Monoclinic ZrSnGeSiO8 from first principles

This crystal was derived from Sn2GeSiO8 (Pm; itself made from SiO2 by substitution) by making a 1 + 1 superlattice of Sn and Zr (100) planes (on the ordered crystal's own axes).

Method
GPAW relaxed the cell in PBEsol, with GPAW's PBE PAW data sets, plane waves to 800 eV, Gaussian smearing of 0.02 eV. That geometry also served for G0W0@PBEsol (VASP). A copy was also relaxed with the machine-learned potential SevenNet-0.

Computing times, on virtual CPUs of a shared server
Method | k-points | One run
PBEsol (GPAW) | 8×5×3 | 3.9 min on 6 CPUs
r2SCAN (VASP) | 8×5×3 | not given
HSE06@PBE (GPAW) | 4×3×2 | 8.7 min on 2 CPUs
G0W0@PBEsol (VASP) | 4×3×1 | not given
SevenNet-0 | n/a | under 1 s on 1 CPU
One run is the wall time to compute the 12-atom cell from scratch, at fixed geometry with those k-points, plus any analysis of its bands, orbitals and charges, which differs between methods.

The G0W0@PBEsol gap is rough, as its k-mesh is coarse.

Structure
data_ZrSnGeSiO8
_symmetry_space_group_name_H-M 'Pm'
_symmetry_Int_Tables_number 6
_cell_length_a 4.534
_cell_length_b 3.022
_cell_length_c 9.215
_cell_angle_alpha 90
_cell_angle_beta 90.53
_cell_angle_gamma 90
loop_
_atom_site_label
_atom_site_fract_x
_atom_site_fract_y
_atom_site_fract_z
O1 0.3114 0 0.3492
O2 0.7901 0.5 0.3919
O3 0.6778 0 0.1764
O4 0.2324 0.5 0.1229
O5 0.2997 0 0.8413
O6 0.802 0.5 0.91
O7 0.712 0 0.6335
O8 0.175 0.5 0.577
Si1 0.4989 0.5 0.262
Ge1 0.9967 0 0.4829
Zr1 0.0029 0 0.0174
Sn1 0.5012 0.5 0.7355

Properties
Property | Method and value
Band gap (eV) | PBEsol gives 1.84, G0W0@PBEsol gives 3.73
Formation energy (eV/atom) | PBEsol gives −2.329, SevenNet-0 gives −2.232
Volume per atom (Å³) | PBEsol gives 10.52, SevenNet-0 gives 10.85
Bulk modulus (GPa) | SevenNet-0 gives 212

In PBEsol the gap is direct; the valence edge is mainly O p.

Stability
At 0 K, SevenNet-0 finds no imaginary vibration in a supercell of 48 atoms.